Computed properties of CsInBr2 (C2/c)

The starting structure is a calculated one from the Alexandria database (agm003612132).

We optimised the atoms and lattice with plane-wave r2SCAN in our DFT code, keeping the symmetry. We then ran the hybrid HSE06 (VASP) on the result. For comparison we relaxed it with PBEsol (our DFT code).

Computing times, on virtual CPUs of a shared AMD EPYC server
Method | k-points | One run
r2SCAN (our DFT code) | 4×4×4 | 59 s on 1 CPU
PBEsol (our DFT code) | 4×4×4 | 32 s on 1 CPU
rSCAN (VASP) | 4×4×4 | not given
HISS (our DFT code) | 2×2×2 | 53 s on 1 CPU
HSE06 (VASP) | 2×2×2 | not given
One run is the wall time to compute the 8-atom cell from scratch, at fixed geometry with those k-points, plus any analysis of its bands, orbitals and charges, which differs between methods.

The formation energy's elemental references include the Br2 molecule.

Band gap (eV): r2SCAN gives 2.62, HSE06 gives 3.01, PBEsol gives 2.20
Formation energy (eV/atom): r2SCAN gives −1.472, PBEsol gives −1.288
Volume per atom (Å³): r2SCAN gives 42.31, PBEsol gives 40.62
Harmonic-mean electron mass (m_e): r2SCAN gives 0.697, PBEsol gives 0.576
Harmonic-mean hole mass (m_e): r2SCAN gives 0.80, PBEsol gives 0.68

In r2SCAN the valence edge is mainly Br p and In s; the conduction edge is mainly In p. LDA in the program VASP disagrees on the volume per atom, giving 35.89 Å³. The machine-learned potential PET-OMat-S disagrees on the volume per atom, giving 46.10 Å³. MS-B86bl in the program VASP has no result, as it relaxes the parent to another structure.

At 0 K, r2SCAN finds a vibration that is very soft or unstable.

The crystal is monoclinic (C2/c). Its primitive cell in POSCAR format:
CsInBr2
1.0
5.2615 -4.7691 0.1064
5.2615 4.7691 0.1064
-4.7146 0 6.6497
Br In Cs
4 2 2
Direct
0.7659 0.6295 0.2345
0.2341 0.3705 0.7655
0.3705 0.2341 0.2655
0.6295 0.7659 0.7345
0.3596 0.6404 0.25
0.6404 0.3596 0.75
0.8707 0.1293 0.25
0.1293 0.8707 0.75